Relaxed structures: HfZrN2

In HfZrN2, every Zr atom was replaced by Ti or Mo. Each began in the structure of HfZrN2, and the atoms and the lattice relaxed within its symmetry.

HfMoN2 (P-6m2), held on the lattice of HfZrN2, relaxed in PBE (Quantum ESPRESSO):
{"group": "P-6m2", "cell": {"a": 3.173, "c": 5.473}, "sites": [["Hf", "1f", "2/3", "1/3", 0.5], ["Mo", "1c", "1/3", "2/3", 0], ["N", "2g", 0, 0, 0.2422]]}
